Relaxed structures: LaCo3Pd2

A uniaxial stress strained LaCo3Pd2 along [010]. Positive strain is tensile. Indices refer to the conventional cell of the ordered crystal (Cmmm). The atoms and the rest of the lattice relaxed, so that the only stress is the imposed one.

LaCo3Pd2 (Cmmm), spin-polarized, relaxed in r2SCAN:
{"group": "Cmmm", "cell": {"a": 5.517, "b": 8.751, "c": 4.053}, "sites": [["Co", "2c", 0, 0.5, 0.5], ["Co", "4i", 0, 0.3648, 0], ["La", "2a", 0, 0, 0], ["Pd", "4f", 0.25, 0.25, 0.5]]}

LaCo3Pd2 (Cmmm), spin-polarized, relaxed in PBEsol:
{"group": "Cmmm", "cell": {"a": 5.402, "b": 8.659, "c": 4.018}, "sites": [["Co", "2c", 0, 0.5, 0.5], ["Co", "4i", 0, 0.3645, 0], ["La", "2a", 0, 0, 0], ["Pd", "4f", 0.25, 0.25, 0.5]]}

LaCo3Pd2 (Cmmm), spin-polarized, relaxed in r2SCAN+rVV10:
{"group": "Cmmm", "cell": {"a": 5.49, "b": 8.708, "c": 4.038}, "sites": [["Co", "2c", 0, 0.5, 0.5], ["Co", "4i", 0, 0.3641, 0], ["La", "2a", 0, 0, 0], ["Pd", "4f", 0.25, 0.25, 0.5]]}

LaCo3Pd2 (Cmmm), spin-polarized, relaxed in HISS:
{"group": "Cmmm", "cell": {"a": 5.686, "b": 8.922, "c": 4.176}, "sites": [["Co", "2c", 0, 0.5, 0.5], ["Co", "4i", 0, 0.3604, 0], ["La", "2a", 0, 0, 0], ["Pd", "4f", 0.25, 0.25, 0.5]]}

LaCo3Pd2 (Cmmm), spin-polarized, relaxed in HSE06 (doubtful: the cells may be in different spin or electronic states, so their differences needn't come from the stated change):
{"group": "Cmmm", "cell": {"a": 5.635, "b": 8.833, "c": 4.171}, "sites": [["Co", "2c", 0, 0.5, 0.5], ["Co", "4i", 0, 0.3617, 0], ["La", "2a", 0, 0, 0], ["Pd", "4f", 0.25, 0.25, 0.5]]}

LaCo3Pd2 (Cmmm), -1% uniaxial strain along [010], spin-polarized, relaxed in r2SCAN:
{"group": "Cmmm", "cell": {"a": 5.538, "b": 8.664, "c": 4.071}, "sites": [["Co", "2c", 0, 0.5, 0.5], ["Co", "4i", 0, 0.3642, 0], ["La", "2a", 0, 0, 0], ["Pd", "4f", 0.25, 0.25, 0.5]]}

LaCo3Pd2 (Cmmm), -1% uniaxial strain along [010], spin-polarized, relaxed in PBEsol:
{"group": "Cmmm", "cell": {"a": 5.419, "b": 8.572, "c": 4.03}, "sites": [["Co", "2c", 0, 0.5, 0.5], ["Co", "4i", 0, 0.3638, 0], ["La", "2a", 0, 0, 0], ["Pd", "4f", 0.25, 0.25, 0.5]]}

LaCo3Pd2 (Cmmm), -1% uniaxial strain along [010], spin-polarized, relaxed in r2SCAN+rVV10:
{"group": "Cmmm", "cell": {"a": 5.509, "b": 8.621, "c": 4.056}, "sites": [["Co", "2c", 0, 0.5, 0.5], ["Co", "4i", 0, 0.3635, 0], ["La", "2a", 0, 0, 0], ["Pd", "4f", 0.25, 0.25, 0.5]]}

LaCo3Pd2 (Cmmm), -1% uniaxial strain along [010], spin-polarized, relaxed in HISS:
{"group": "Cmmm", "cell": {"a": 5.692, "b": 8.83, "c": 4.192}, "sites": [["Co", "2c", 0, 0.5, 0.5], ["Co", "4i", 0, 0.3606, 0], ["La", "2a", 0, 0, 0], ["Pd", "4f", 0.25, 0.25, 0.5]]}

LaCo3Pd2 (Cmmm), -2% uniaxial strain along [010], spin-polarized, relaxed in r2SCAN:
{"group": "Cmmm", "cell": {"a": 5.562, "b": 8.576, "c": 4.09}, "sites": [["Co", "2c", 0, 0.5, 0.5], ["Co", "4i", 0, 0.3634, 0], ["La", "2a", 0, 0, 0], ["Pd", "4f", 0.25, 0.25, 0.5]]}

LaCo3Pd2 (Cmmm), -2% uniaxial strain along [010], spin-polarized, relaxed in PBEsol:
{"group": "Cmmm", "cell": {"a": 5.438, "b": 8.485, "c": 4.042}, "sites": [["Co", "2c", 0, 0.5, 0.5], ["Co", "4i", 0, 0.3631, 0], ["La", "2a", 0, 0, 0], ["Pd", "4f", 0.25, 0.25, 0.5]]}

LaCo3Pd2 (Cmmm), -2% uniaxial strain along [010], spin-polarized, relaxed in r2SCAN+rVV10:
{"group": "Cmmm", "cell": {"a": 5.532, "b": 8.534, "c": 4.073}, "sites": [["Co", "2c", 0, 0.5, 0.5], ["Co", "4i", 0, 0.3628, 0], ["La", "2a", 0, 0, 0], ["Pd", "4f", 0.25, 0.25, 0.5]]}

LaCo3Pd2 (Cmmm), -2% uniaxial strain along [010], spin-polarized, relaxed in HISS:
{"group": "Cmmm", "cell": {"a": 5.699, "b": 8.741, "c": 4.21}, "sites": [["Co", "2c", 0, 0.5, 0.5], ["Co", "4i", 0, 0.3611, 0], ["La", "2a", 0, 0, 0], ["Pd", "4f", 0.25, 0.25, 0.5]]}

LaCo3Pd2 (Cmmm), -3% uniaxial strain along [010], spin-polarized, relaxed in r2SCAN:
{"group": "Cmmm", "cell": {"a": 5.582, "b": 8.489, "c": 4.104}, "sites": [["Co", "2c", 0, 0.5, 0.5], ["Co", "4i", 0, 0.3627, 0], ["La", "2a", 0, 0, 0], ["Pd", "4f", 0.25, 0.25, 0.5]]}

LaCo3Pd2 (Cmmm), -3% uniaxial strain along [010], spin-polarized, relaxed in PBEsol:
{"group": "Cmmm", "cell": {"a": 5.459, "b": 8.399, "c": 4.053}, "sites": [["Co", "2c", 0, 0.5, 0.5], ["Co", "4i", 0, 0.3623, 0], ["La", "2a", 0, 0, 0], ["Pd", "4f", 0.25, 0.25, 0.5]]}

LaCo3Pd2 (Cmmm), -3% uniaxial strain along [010], spin-polarized, relaxed in r2SCAN+rVV10:
{"group": "Cmmm", "cell": {"a": 5.553, "b": 8.447, "c": 4.088}, "sites": [["Co", "2c", 0, 0.5, 0.5], ["Co", "4i", 0, 0.3621, 0], ["La", "2a", 0, 0, 0], ["Pd", "4f", 0.25, 0.25, 0.5]]}

LaCo3Pd2 (Cmmm), -3% uniaxial strain along [010], spin-polarized, relaxed in HISS (doubtful: the cells may be in different spin or electronic states, so their differences needn't come from the stated change):
{"group": "Cmmm", "cell": {"a": 5.763, "b": 8.652, "c": 4.214}, "sites": [["Co", "2c", 0, 0.5, 0.5], ["Co", "4i", 0, 0.3611, 0], ["La", "2a", 0, 0, 0], ["Pd", "4f", 0.25, 0.25, 0.5]]}

LaCo3Pd2 (Cmmm), -3% uniaxial strain along [010], spin-polarized, relaxed in HSE06 (doubtful: the cells may be in different spin or electronic states, so their differences needn't come from the stated change):
{"group": "Cmmm", "cell": {"a": 5.73, "b": 8.569, "c": 4.161}, "sites": [["Co", "2c", 0, 0.5, 0.5], ["Co", "4i", 0, 0.3641, 0], ["La", "2a", 0, 0, 0], ["Pd", "4f", 0.25, 0.25, 0.5]]}

LaCo3Pd2 (Cmmm), -3% uniaxial strain along [010], other dimensions held, spin-polarized, relaxed in r2SCAN:
{"group": "Cmmm", "cell": {"a": 5.517, "b": 8.489, "c": 4.053}, "sites": [["Co", "2c", 0, 0.5, 0.5], ["Co", "4i", 0, 0.3623, 0], ["La", "2a", 0, 0, 0], ["Pd", "4f", 0.25, 0.25, 0.5]]}

LaCo3Pd2 (Cmmm), -3% uniaxial strain along [010], other dimensions held, spin-polarized, relaxed in PBEsol:
{"group": "Cmmm", "cell": {"a": 5.402, "b": 8.399, "c": 4.018}, "sites": [["Co", "2c", 0, 0.5, 0.5], ["Co", "4i", 0, 0.362, 0], ["La", "2a", 0, 0, 0], ["Pd", "4f", 0.25, 0.25, 0.5]]}

LaCo3Pd2 (Cmmm), -3% uniaxial strain along [010], other dimensions held, spin-polarized, relaxed in r2SCAN+rVV10:
{"group": "Cmmm", "cell": {"a": 5.49, "b": 8.447, "c": 4.038}, "sites": [["Co", "2c", 0, 0.5, 0.5], ["Co", "4i", 0, 0.3617, 0], ["La", "2a", 0, 0, 0], ["Pd", "4f", 0.25, 0.25, 0.5]]}

LaCo3Pd2 (Cmmm), -3% uniaxial strain along [010], other dimensions held, spin-polarized, relaxed in HISS:
{"group": "Cmmm", "cell": {"a": 5.686, "b": 8.652, "c": 4.178}, "sites": [["Co", "2c", 0, 0.5, 0.5], ["Co", "4i", 0, 0.3607, 0], ["La", "2a", 0, 0, 0], ["Pd", "4f", 0.25, 0.25, 0.5]]}
